Relaxed structures: MnRh3O8

In MnRh3O8, every Rh atom was replaced by Zr, Ru or Ir. Each began in the structure of MnRh3O8, and the atoms and the lattice relaxed within its symmetry.

MnZr3O8 (R-3m), held on the lattice of MnRh3O8, spin-polarized, relaxed in rev-vdW-DF2 (VASP):
{"group": "R-3m", "cell": {"a": 6.034, "c": 13.002}, "sites": [["Mn", "3a", 0, 0, 0], ["O", "6c", 0, 0, 0.2536], ["O", "18h", 0.0239, 0.5119, 0.7455], ["Zr", "9e", 0, 0.5, 0]]}
